Relaxed structures: BiSbS3

Sheets with different numbers of (001) layers were taken from layered BiSbS3, stacked as in the bulk. Indices refer to the conventional cell of the ordered crystal (Cm). On the hexagonal axes of the simpler crystal in which Sb and Bi aren't told apart, (001) is of the type {0001}. Each sheet stands free in vacuum, and its atoms and in-plane lattice relaxed.

A sheet of BiSbS3 (Cm), 1 layer, relaxed in PBE+D3(BJ) (VASP):
15
Lattice="6.8243 -0.0005 0 -3.4098 5.9113 0 0 0 19.5199" pbc="T T F"
S 2.161 0.001 6.473
S -1.079 1.872 6.473
S 2.333 4.039 6.478
Sb 0.001 0.002 7.896
Bi 3.414 1.974 7.959
Bi 0.004 3.944 7.959
S 1.167 2.02 9.794
S 4.538 3.914 9.795
S 1.123 5.886 9.795
Sb 5.686 1.968 11.618
Bi 2.276 3.94 11.596
Sb -1.136 5.909 11.618
S 0.064 0.111 13.048
S 3.477 1.856 13.04
S -0.129 3.94 13.04

A sheet of BiSbS3 (Cm), 2 layers, relaxed in PBE+D3(BJ) (VASP):
30
Lattice="6.8319 -0.0002 0 -3.4134 5.918 0 0 0 28.6049" pbc="T T F"
S 2.163 0.001 6.449
S -1.08 1.874 6.449
S 2.337 4.046 6.453
Sb 0.001 0.002 7.871
Bi 3.418 1.977 7.929
Bi 0.005 3.949 7.929
S 1.169 2.024 9.766
S 4.543 3.919 9.765
S 1.125 5.893 9.765
Sb 2.278 0 11.573
Sb -1.138 1.973 11.573
Bi 2.279 3.945 11.573
S 0.065 0.113 13.007
S 3.481 1.858 13
S -0.13 3.944 13
S 1.198 2.074 15.604
S 4.436 3.941 15.599
S 1.198 5.812 15.599
Sb 2.278 3.943 17.037
Bi 2.277 0 17.072
Bi -1.138 1.972 17.072
S 0.027 0.047 18.909
S 3.401 1.942 18.908
S -0.017 3.916 18.908
Bi 1.136 1.967 20.709
Sb 4.554 3.94 20.73
Sb 1.138 5.914 20.73
S 5.561 1.967 22.151
S 2.342 4.053 22.156
S -1.074 5.8 22.151
